Tetragonal YNbGa from first principles

This crystal was derived from YNbSi (P4/nmm) by replacing Si by Ga.

Structure relaxed by r2SCAN in our DFT code. Relaxed separately: PBEsol (our DFT code).

Computing times, on virtual CPUs of a shared Intel Xeon server
Method | k-points | One run
r2SCAN (our DFT code) | 9×9×5 | 45 s on 1 CPU
PBEsol (our DFT code) | 9×9×5 | 23 s on 1 CPU
OFR2 (VASP) | 9×9×5 | not given
LAK (VASP) | 9×9×5 | not given
HSE06 (our DFT code) | 7×7×4 | 77 s on 4 CPUs
PBEsol+DMFT (w2dynamics) | 8×8×4 | not given
One run is the wall time to compute the 6-atom cell from scratch, at fixed geometry with those k-points, plus any analysis of its bands, orbitals and charges, which differs between methods. DMFT's k-points and times are for primitive cells, which can have fewer atoms, and one run covers its bands and all the iterations of its loop.

The plasma energy is the unscreened one, from the bands' slopes on the Fermi surface, which was sampled on a fine grid of its own, and not on the k-mesh. It is not the plasmon's energy, which is shifted by transitions between bands. Among metals that have been measured, Drude fits to optical data mostly come within 10% of such values for simple and noble metals. They are up to about 40% lower for transition metals and their compounds, and lower still for strongly correlated ones. The mean over directions is a root mean square, and can be far from the value in any one direction: here the values in the basal plane and along c differ by a factor of up to 2.9. The resistivity is only the part that phonons cause in a perfect, ordered crystal, by the Boltzmann equation with harmonic phonons and no thermal expansion. In tests, half of 74 compounds measured 1.1 to 2 times r2SCAN's value, or 1.2 to 2.1 times PBEsol's, in part from their defects. A quarter measured more, carbides often several times as much, and a few about a third less than was computed. The mean over directions is the inverse of the mean conductivity, and is near a polycrystal's value.

The crystal is tetragonal (P4/nmm). Its primitive cell in fractional coordinates:
a, b, c = 4.046, 4.046, 8.013 Å; α, β, γ = 90°, 90°, 90°
Ga 0.5 0 0.7535
Ga 0 0.5 0.2465
Y 0.5 0 0.3391
Y 0 0.5 0.6609
Nb 0 0 0
Nb 0.5 0.5 0

At 0 K, r2SCAN finds no imaginary vibration in a supercell of 108 atoms, though the machine-learned potential PET-MAD-S 1.6 finds almost no stiffness against one strain.

Formation energy (eV/atom): r2SCAN gives −0.491, PBEsol gives −0.427
Volume per atom (Å³): r2SCAN gives 21.87, PBEsol gives 21.12
Resistivity from phonons at 300 K (mean over directions), in μΩ cm: r2SCAN gives 26.8, PBEsol gives 33.0
Drude plasma energy (mean over directions), in eV: r2SCAN gives 3.62, PBEsol gives 3.67

It has no band gap in r2SCAN, and the states at the Fermi level are mainly Nb d and Y d. It has none in HSE06 either. Dynamical mean-field theory (PBEsol+DMFT in w2dynamics; U = 3 eV and J = 0.48 eV on Nb d) describes the paramagnet at 600 K. Such results depend on U and J. The paramagnet is a Fermi liquid. It has a mass enhancement of 1.1 and no large unscreened d moment.